Relaxed structures: Ca3NiTiO6

In Ca3NiTiO6, a fraction x of the Ni atoms was replaced by Co. Every composition used one cell of 22 atoms with 2 of these sites, and the atoms and the lattice relaxed.

Ca3NiTiO6 (R-3c), spin-polarized, relaxed in PBEsol (VASP):
{"group": "R-3c", "cell": {"a": 9.21, "c": 10.501}, "sites": [["Ca", "18e", 0, 0.3584, 0.75], ["Ni", "6a", 0, 0, 0.25], ["O", "36f", 0.0301, 0.1827, 0.8891], ["Ti", "6b", 0, 0, 0]]}
